Relaxed structures: Li2SnF6

In Li2SnF6, a fraction x of the Sn atoms was replaced by Nb. Every composition used one cell of 18 atoms with 2 of these sites, and the atoms and the lattice relaxed.

Li2SnF6 (C2/m), relaxed in r2SCAN (VASP):
{"group": "C2/m", "cell": {"a": 4.914, "b": 8.496, "c": 4.552, "beta": 90.02}, "sites": [["F", "4i", 0.1715, 0.5, 0.7545], ["F", "8j", 0.1645, 0.1645, 0.7546], ["Li", "4g", 0, 0.3333, 0], ["Sn", "2c", 0, 0, 0.5]]}

Li2SnF6 (started in C2/m), relaxed in PBEsol (VASP):
{"group": "P-31m", "cell": {"a": 4.954, "c": 4.564}, "sites": [["F", "6k", 0, 0.3274, 0.754], ["Li", "2c", "1/3", "2/3", 0], ["Sn", "1b", 0, 0, 0.5]]}

Li4NbSnF12 (C2/m), relaxed in PBEsol (VASP):
{"group": "C2/m", "cell": {"a": 10.397, "b": 8.591, "c": 4.943, "beta": 118.27}, "sites": [["F", "4i", 0.1263, 0.5, 0.9504], ["F", "4i", 0.1277, 0, 0.4573], ["F", "8j", 0.127, 0.3386, 0.4657], ["F", "8j", 0.1279, 0.1649, 0.9643], ["Li", "8j", 0.2489, 0.1666, 0.7488], ["Nb", "2d", 0, 0.5, 0.5], ["Sn", "2a", 0, 0, 0]]}

Li2NbF6 (C2/m), relaxed in r2SCAN (VASP):
{"group": "C2/m", "cell": {"a": 4.901, "b": 8.466, "c": 4.595, "beta": 90.03}, "sites": [["F", "4i", 0.1723, 0.5, 0.2437], ["F", "8j", 0.1644, 0.164, 0.2436], ["Li", "4g", 0, 0.3333, 0], ["Nb", "2c", 0, 0, 0.5]]}

Li2NbF6 (C2/m), relaxed in PBEsol (VASP):
{"group": "C2/m", "cell": {"a": 4.93, "b": 8.538, "c": 4.588, "beta": 90.01}, "sites": [["F", "4i", 0.1745, 0.5, 0.2452], ["F", "8j", 0.1627, 0.1627, 0.2453], ["Li", "4g", 0, 0.3334, 0], ["Nb", "2c", 0, 0, 0.5]]}
